Crystal record: Ni3Nb2S8 (P-3m1)

This crystal was modelled from Pd3V2S8 (P-3m1) by replacing V by Nb, then replacing Pd by Ni.

Method
r2SCAN+D3(BJ): meta-GGA DFT (our DFT code), gave the structure
HSE06+D3(BJ): hybrid DFT (our DFT code), at the r2SCAN+D3(BJ) geometry

Computing times, on virtual CPUs of a shared AMD EPYC server
Method | k-points | One run
r2SCAN+D3(BJ) (our DFT code) | 5×5×5 | 90 s on 1 CPU
r2SCAN+D3(BJ) (VASP) | 5×5×5 | not given
r2SCAN+rVV10 (our DFT code) | 5×5×5 | 38 s on 2 CPUs
HSE06+D3(BJ) (our DFT code) | 3×3×3 | 75 s on 2 CPUs
PBEsol+DMFT (w2dynamics) | 6×6×6 | not given
One run is the wall time to compute the 13-atom cell from scratch, at fixed geometry with those k-points, plus any analysis of its bands, orbitals and charges, which differs between methods. DMFT's k-points and times are for primitive cells, which can have fewer atoms, and one run covers its bands and all the iterations of its loop.

The formation energy's elemental references include the S8 molecule. Bulk Ni3Nb2S8 was computed with parallel spins. At its relaxed geometry under rVV10, the lower of two antiparallel starts ends about 50 meV per magnetic atom lower, so the moment, gap and stability given are not the ground state's. That test may not hold for r2SCAN+D3(BJ), which finds much larger moments.

Structure
The crystal is trigonal (P-3m1). Its primitive cell in POSCAR format:
Ni3Nb2S8
1.0
7.1551 0 0
-3.5776 6.1965 0
0 0 5.831
S Nb Ni
8 2 3
Direct
0.3333 0.6667 0.7768
0.6667 0.3333 0.2232
0.1655 0.8345 0.2225
0.8345 0.1655 0.7775
0.1655 0.3309 0.2225
0.8345 0.6691 0.7775
0.6691 0.8345 0.2225
0.3309 0.1655 0.7775
0.3333 0.6667 0.3733
0.6667 0.3333 0.6267
0.5 0 0
0 0.5 0
0.5 0.5 0

Properties
Band gap (eV): r2SCAN+D3(BJ) gives 0.28, HSE06+D3(BJ) gives 1.47
Formation energy (eV/atom): r2SCAN+D3(BJ) gives −0.755
Spin moment per atom (μB): r2SCAN+D3(BJ) gives 0.46, HSE06+D3(BJ) gives 0.46
Volume per atom (Å³): r2SCAN+D3(BJ) gives 19.89

The r2SCAN+D3(BJ) gap is so narrow that the bands may be crossed or inverted. Local-orbital LDA in the program SIESTA disagrees on the spin moment per atom, giving 0.00 μB. rVV10 in our DFT code disagrees on the spin moment per atom, giving 0.27 μB. Dynamical mean-field theory (PBEsol+DMFT in w2dynamics; U = 3 eV and J = 0.48 eV on Nb d; U = 8.5 eV and J = 0.93 eV on Ni d; a static U of 3 eV on S p) describes the paramagnet at 600 K. Such results depend on U and J, and some true Mott insulators stay metals. The paramagnet is a metal whose quasiparticles are damped, so its mass enhancement is rough. It has a mass enhancement of 2.2 and unscreened d moments of up to 0.7 μB.